Relaxed structures: Cs2CaCd2S4

In Cs2CaCd2S4, every Cd atom was replaced by Cu or Zn. Each began in the structure of Cs2CaCd2S4, and the atoms and the lattice relaxed within its symmetry.

Cs2CaCd2S4 (C2/m), relaxed in PBEsol (our DFT code):
{"group": "C2/m", "cell": {"a": 15.802, "b": 4.184, "c": 8.004, "beta": 107.85}, "sites": [["Ca", "2a", 0, 0, 0], ["Cd", "4i", 0.1682, 0.5, 0.9771], ["Cs", "4i", 0.1262, 0, 0.5444], ["S", "4i", 0.0164, 0.5, 0.7731], ["S", "4i", 0.2029, 0, 0.1702]]}

Cs2CaCd2S4 (C2/m), relaxed in optPBE-vdW (VASP):
{"group": "C2/m", "cell": {"a": 16.162, "b": 4.264, "c": 8.171, "beta": 107.8}, "sites": [["Ca", "2a", 0, 0, 0], ["Cd", "4i", 0.1678, 0.5, 0.9769], ["Cs", "4i", 0.1272, 0, 0.543], ["S", "4i", 0.0163, 0.5, 0.7749], ["S", "4i", 0.2028, 0, 0.1714]]}

Cs2CaCd2S4 (C2/m), relaxed in r2SCAN+SOC (our DFT code):
{"group": "C2/m", "cell": {"a": 16.05, "b": 4.237, "c": 8.142, "beta": 107.84}, "sites": [["Ca", "2a", 0, 0, 0], ["Cd", "4i", 0.1683, 0.5, 0.9765], ["Cs", "4i", 0.1266, 0, 0.5422], ["S", "4i", 0.0176, 0.5, 0.7764], ["S", "4i", 0.2026, 0, 0.1664]]}

Cs2CaCd2S4 (C2/m), relaxed in LDA (SIESTA):
{"group": "C2/m", "cell": {"a": 15.393, "b": 4.129, "c": 7.806, "beta": 107.52}, "sites": [["Ca", "2a", 0, 0, 0], ["Cd", "4i", 0.1676, 0.5, 0.9787], ["Cs", "4i", 0.1269, 0, 0.5488], ["S", "4i", 0.0136, 0.5, 0.7677], ["S", "4i", 0.2025, 0, 0.1762]]}

Cs2CaCu2S4 (C2/m), relaxed in PBEsol (our DFT code):
{"group": "C2/m", "cell": {"a": 15.07, "b": 3.936, "c": 7.858, "beta": 108.74}, "sites": [["Ca", "2a", 0, 0, 0], ["Cs", "4i", 0.1341, 0, 0.5496], ["Cu", "4i", 0.173, 0.5, 0.973], ["S", "4i", 0.0267, 0.5, 0.7741], ["S", "4i", 0.2004, 0, 0.1323]]}

Cs2CaCu2S4 (C2/m), relaxed in optPBE-vdW (VASP):
{"group": "C2/m", "cell": {"a": 15.376, "b": 4.039, "c": 7.992, "beta": 108.35}, "sites": [["Ca", "2a", 0, 0, 0], ["Cs", "4i", 0.1349, 0, 0.5475], ["Cu", "4i", 0.1726, 0.5, 0.9722], ["S", "4i", 0.0262, 0.5, 0.7756], ["S", "4i", 0.1994, 0, 0.134]]}

Cs2CaCu2S4 (C2/m), relaxed in r2SCAN+SOC (our DFT code):
{"group": "C2/m", "cell": {"a": 15.314, "b": 4.003, "c": 7.976, "beta": 108.74}, "sites": [["Ca", "2a", 0, 0, 0], ["Cs", "4i", 0.134, 0, 0.5483], ["Cu", "4i", 0.1734, 0.5, 0.9712], ["S", "4i", 0.0274, 0.5, 0.7776], ["S", "4i", 0.1997, 0, 0.128]]}

Cs2CaCu2S4 (C2/m), relaxed in HSE06 (our DFT code):
{"group": "C2/m", "cell": {"a": 15.534, "b": 4.114, "c": 7.887, "beta": 109.1}, "sites": [["Ca", "2a", 0, 0, 0], ["Cs", "4i", 0.1326, 0, 0.5561], ["Cu", "4i", 0.1722, 0.5, 0.9598], ["S", "4i", 0.0239, 0.5, 0.7774], ["S", "4i", 0.1971, 0, 0.1124]]}

Cs2CaCu2S4 (C2/m), relaxed in LDA (SIESTA):
{"group": "C2/m", "cell": {"a": 14.761, "b": 3.876, "c": 7.659, "beta": 108.12}, "sites": [["Ca", "2a", 0, 0, 0], ["Cs", "4i", 0.1364, 0, 0.5483], ["Cu", "4i", 0.1736, 0.5, 0.9745], ["S", "4i", 0.0262, 0.5, 0.769], ["S", "4i", 0.1996, 0, 0.1407]]}

Cs2CaZn2S4 (C2/m), relaxed in PBEsol (our DFT code):
{"group": "C2/m", "cell": {"a": 15.289, "b": 3.994, "c": 7.961, "beta": 108.47}, "sites": [["Ca", "2a", 0, 0, 0], ["Cs", "4i", 0.13, 0, 0.543], ["S", "4i", 0.0261, 0.5, 0.7764], ["S", "4i", 0.2033, 0, 0.1501], ["Zn", "4i", 0.1708, 0.5, 0.9726]]}

Cs2CaZn2S4 (C2/m), relaxed in optPBE-vdW (VASP):
{"group": "C2/m", "cell": {"a": 15.586, "b": 4.083, "c": 8.108, "beta": 108.19}, "sites": [["Ca", "2a", 0, 0, 0], ["Cs", "4i", 0.131, 0, 0.5411], ["S", "4i", 0.026, 0.5, 0.7781], ["S", "4i", 0.2028, 0, 0.1504], ["Zn", "4i", 0.17, 0.5, 0.9721]]}

Cs2CaZn2S4 (C2/m), relaxed in r2SCAN+SOC (our DFT code):
{"group": "C2/m", "cell": {"a": 15.48, "b": 4.043, "c": 8.094, "beta": 108.4}, "sites": [["Ca", "2a", 0, 0, 0], ["Cs", "4i", 0.1305, 0, 0.541], ["S", "4i", 0.0274, 0.5, 0.7799], ["S", "4i", 0.203, 0, 0.1465], ["Zn", "4i", 0.1709, 0.5, 0.9719]]}

Cs2CaZn2S4 (C2/m), relaxed in LDA (SIESTA):
{"group": "C2/m", "cell": {"a": 14.96, "b": 3.935, "c": 7.757, "beta": 108.06}, "sites": [["Ca", "2a", 0, 0, 0], ["Cs", "4i", 0.1312, 0, 0.5436], ["S", "4i", 0.0244, 0.5, 0.7711], ["S", "4i", 0.2028, 0, 0.1548], ["Zn", "4i", 0.1708, 0.5, 0.9741]]}

Cs2CaZn2S4 (C2/m), held on the lattice of Cs2CaCd2S4, relaxed in r2SCAN (our DFT code):
{"group": "C2/m", "cell": {"a": 16.051, "b": 4.238, "c": 8.143, "beta": 107.84}, "sites": [["Ca", "2a", 0, 0, 0], ["Cs", "4i", 0.129, 0, 0.5478], ["S", "4i", 0.0316, 0.5, 0.7889], ["S", "4i", 0.2032, 0, 0.1393], ["Zn", "4i", 0.1721, 0.5, 0.9724]]}

Cs2CaZn2S4 (C2/m), held on the lattice of Cs2CaCd2S4, relaxed in PBEsol (our DFT code):
{"group": "C2/m", "cell": {"a": 15.801, "b": 4.184, "c": 8.003, "beta": 107.85}, "sites": [["Ca", "2a", 0, 0, 0], ["Cs", "4i", 0.1287, 0, 0.5498], ["S", "4i", 0.0299, 0.5, 0.7849], ["S", "4i", 0.2032, 0, 0.1424], ["Zn", "4i", 0.1715, 0.5, 0.9733]]}

Cs2CaZn2S4 (C2/m), held on the lattice of Cs2CaCd2S4, relaxed in optPBE-vdW (VASP):
{"group": "C2/m", "cell": {"a": 16.163, "b": 4.265, "c": 8.173, "beta": 107.82}, "sites": [["Ca", "2a", 0, 0, 0], ["Cs", "4i", 0.1296, 0, 0.5459], ["S", "4i", 0.0297, 0.5, 0.7864], ["S", "4i", 0.2033, 0, 0.1441], ["Zn", "4i", 0.1709, 0.5, 0.9725]]}

Cs2CaZn2S4 (C2/m), held on the lattice of Cs2CaCd2S4, relaxed in r2SCAN+SOC (our DFT code):
{"group": "C2/m", "cell": {"a": 16.049, "b": 4.237, "c": 8.142, "beta": 107.84}, "sites": [["Ca", "2a", 0, 0, 0], ["Cs", "4i", 0.129, 0, 0.5477], ["S", "4i", 0.0316, 0.5, 0.7888], ["S", "4i", 0.2032, 0, 0.1393], ["Zn", "4i", 0.1721, 0.5, 0.9724]]}

Cs2CaZn2S4 (C2/m), held on the lattice of Cs2CaCd2S4, relaxed in HSE06 (our DFT code):
{"group": "C2/m", "cell": {"a": 16.166, "b": 4.244, "c": 8.143, "beta": 107.84}, "sites": [["Ca", "2a", 0, 0, 0], ["Cs", "4i", 0.128, 0, 0.5486], ["S", "4i", 0.0324, 0.5, 0.7905], ["S", "4i", 0.2039, 0, 0.1412], ["Zn", "4i", 0.1727, 0.5, 0.9742]]}

Cs2CaZn2S4 (C2/m), held on the lattice of Cs2CaCd2S4, relaxed in LDA (SIESTA):
{"group": "C2/m", "cell": {"a": 15.39, "b": 4.13, "c": 7.805, "beta": 107.54}, "sites": [["Ca", "2a", 0, 0, 0], ["Cs", "4i", 0.1297, 0, 0.549], ["S", "4i", 0.0266, 0.5, 0.7781], ["S", "4i", 0.2026, 0, 0.1463], ["Zn", "4i", 0.1704, 0.5, 0.9749]]}
